Crystal record: ZrMoNiSi3 (Amm2)

This crystal was built from ZrTiNiSi3 (Amm2; itself made from TiSi2 by substitution) by replacing Ti by Hf, then replacing Hf by Mo.

The geometry is from r2SCAN (our DFT code, 500 eV cutoff) under symmetry constraints. Values from the hybrid HSE06 (our DFT code) and PBEsol (our DFT code) follow a separate relaxation.

Computing times, on virtual CPUs of a shared AMD EPYC server
Method | k-points | One run
r2SCAN (our DFT code) | 9×10×9 | 81 s on 1 CPU
r2SCAN (VASP) | 9×10×9 | not given
PBEsol (our DFT code) | 9×10×9 | 53 s on 1 CPU
r2SCAN+rVV10 (VASP) | 9×10×9 | not given
MS-B86bl (VASP) | 9×10×9 | not given
HSE06 (our DFT code) | 7×8×7 | 81 s on 4 CPUs
HSEsol (our DFT code) | 7×8×7 | 87 s on 4 CPUs
One run is the wall time to compute the 6-atom cell from scratch, at fixed geometry with those k-points, plus any analysis of its bands, orbitals and charges, which differs between methods.

The properties listed below are for a state with no moment on Ni. HSE06 tends to make a metal's bands too wide and its moments too large, so a GGA is often nearer to measurement. The density of states is a broadened average over interpolated bands, and can be 20% or more from the value at the Fermi level itself.

Property | r2SCAN | HSE06 | PBEsol
Formation energy (eV/atom) | −0.438 | −0.468 | −0.525
Volume per atom (Å³) | 14.97 | 14.81 | 14.67
Bulk modulus (GPa) | n/a | 162 | 162
Density of states at E_F (states/eV per atom) | 0.44 | 0.29 | 0.45
Shear modulus (GPa) | n/a | 80 | 78

It has no band gap in r2SCAN, and the states at the Fermi level are mainly Ni d, Zr d and Mo d. It has none in HSE06 or HSEsol either. The machine-learned potential MACE-MPA-0 disagrees on the shear modulus, giving 53 GPa.

At 0 K, r2SCAN finds no imaginary vibration at the zone centre, though the machine-learned potential MACE-MPA-0 finds it unstable, with imaginary vibration in a supercell of 48 atoms (down to 39i cm⁻¹).

data_ZrMoNiSi3
_symmetry_space_group_name_H-M 'Amm2'
_symmetry_Int_Tables_number 38
_cell_length_a 3.642
_cell_length_b 3.668
_cell_length_c 13.447
_cell_angle_alpha 90
_cell_angle_beta 90
_cell_angle_gamma 90
loop_
_atom_site_label
_atom_site_fract_x
_atom_site_fract_y
_atom_site_fract_z
Si1 0 0 0.4658
Si2 0.5 0 0.2326
Si3 0 0 0.7362
Mo1 0 0 0.1
Ni1 0.5 0 0.5673
Zr1 0.5 0 0.8982